Relaxed structures: Li4Cl3Br

Films of Li4Cl3Br with (010) faces were cut to different thicknesses. Each has the bulk's composition, and bare surfaces. Indices refer to the conventional cell of the ordered crystal (C2/m). On the cubic axes of the simpler crystal in which Cl and Br aren't told apart, (010) is of the type {110}. The in-plane lattice was held at the bulk's, and all atoms relaxed.

The (010) surface of Li4Cl3Br (C2/m), 3.6 Å film, relaxed in PBEsol (VASP) (doubtful):
16
Lattice="6.3206 -0.0001 0 -2.1043 11.8916 0 0 0 14.8228" pbc="T T F"
Br -1.052 5.946 6.042
Cl 1.047 2.862 6.501
Cl 3.169 9.03 6.501
Cl 3.16 0 6.667
Li 3.081 4.377 6.804
Li 1.136 7.514 6.804
Li 5.271 1.457 7.109
Li -1.055 10.435 7.109
Li -0.003 4.489 7.714
Li 4.219 7.403 7.714
Li 2.188 1.569 8.019
Li 2.028 10.323 8.019
Cl 2.108 5.946 8.156
Cl 4.221 3.084 8.322
Cl -0.005 8.808 8.322
Br 0 0 8.78

The (010) surface of Li4Cl3Br (C2/m), 5.5 Å film, relaxed in PBEsol (VASP):
24
Lattice="6.3206 -0.0001 0 -2.1043 11.8916 0 0 0 16.6456" pbc="T T F"
Br -1.052 5.946 6.375
Cl 3.16 0 6.528
Cl 1.068 2.965 6.549
Cl 3.149 8.927 6.549
Li 5.179 1.528 6.689
Li 3.028 4.402 6.741
Li 1.188 7.489 6.741
Li -0.963 10.363 6.689
Br 0 0 8.323
Li 2.143 1.5 8.323
Cl 4.199 2.987 8.323
Li 0.026 4.412 8.323
Cl 2.108 5.946 8.323
Li 4.191 7.479 8.323
Cl 0.017 8.904 8.323
Li 2.074 10.391 8.323
Li 3.028 4.402 9.905
Li 1.188 7.489 9.905
Li 5.179 1.528 9.957
Li -0.963 10.363 9.957
Cl 3.16 0 10.118
Cl 1.068 2.965 10.097
Cl 3.149 8.927 10.097
Br -1.052 5.946 10.271

The (010) surface of Li4Cl3Br (C2/m), 7.3 Å film, relaxed in PBEsol (VASP) (doubtful):
32
Lattice="6.3206 -0.0001 0 -2.1043 11.8916 0 0 0 18.4684" pbc="T T F"
Br -1.052 5.946 6.236
Cl 3.16 0 6.477
Cl 1.068 2.945 6.497
Cl 3.148 8.947 6.497
Li 5.222 1.526 6.791
Li 3.068 4.41 6.831
Li 1.148 7.481 6.831
Li -1.005 10.366 6.791
Li 0.013 4.434 8.013
Li 4.203 7.458 8.013
Li 2.175 1.501 8.052
Li 2.041 10.39 8.052
Cl 4.199 2.973 8.307
Cl 2.108 5.946 8.309
Cl 0.017 8.918 8.307
Br 0 0 8.411
Br -1.052 5.946 10.058
Cl 3.16 0 10.159
Cl 1.069 2.972 10.161
Cl 3.147 8.919 10.161
Li 3.093 4.445 10.416
Li 1.123 7.447 10.416
Li 5.255 1.512 10.456
Li -1.039 10.38 10.456
Li 2.2 1.535 11.638
Li 2.016 10.356 11.638
Li 0.047 4.42 11.677
Li 4.169 7.471 11.677
Cl 4.2 3.001 11.971
Cl 2.108 5.946 11.991
Cl 0.016 8.891 11.971
Br 0 0 12.232

The (010) surface of Li4Cl3Br (C2/m), 9.1 Å film, relaxed in PBEsol (VASP):
40
Lattice="6.3206 -0.0001 0 -2.1043 11.8916 0 0 0 20.2912" pbc="T T F"
Br -1.052 5.946 6.319
Cl 3.16 0 6.51
Cl 1.085 2.966 6.536
Cl 3.131 8.925 6.536
Li 5.183 1.524 6.732
Li -0.967 10.368 6.732
Li 3.06 4.418 6.8
Li 1.157 7.474 6.8
Li 2.154 1.496 8.188
Li 0.037 4.413 8.164
Li 4.179 7.478 8.164
Li 2.062 10.395 8.188
Br 0 0 8.322
Cl 4.201 2.98 8.32
Cl 2.108 5.946 8.332
Cl 0.015 8.911 8.32
Cl 3.16 0 10.146
Li 5.191 1.57 10.146
Cl 1.063 2.988 10.146
Li 3.06 4.434 10.146
Br -1.052 5.946 10.146
Li 1.157 7.458 10.146
Cl 3.154 8.903 10.146
Li -0.974 10.321 10.146
Br 0 0 11.969
Cl 4.201 2.98 11.971
Cl 2.108 5.946 11.959
Cl 0.015 8.911 11.971
Li 2.154 1.496 12.103
Li 0.037 4.413 12.127
Li 4.179 7.478 12.127
Li 2.062 10.395 12.103
Li 3.06 4.418 13.491
Li 1.157 7.474 13.491
Li 5.183 1.524 13.559
Li -0.967 10.368 13.559
Cl 3.16 0 13.781
Cl 1.085 2.966 13.755
Cl 3.131 8.925 13.755
Br -1.052 5.946 13.973
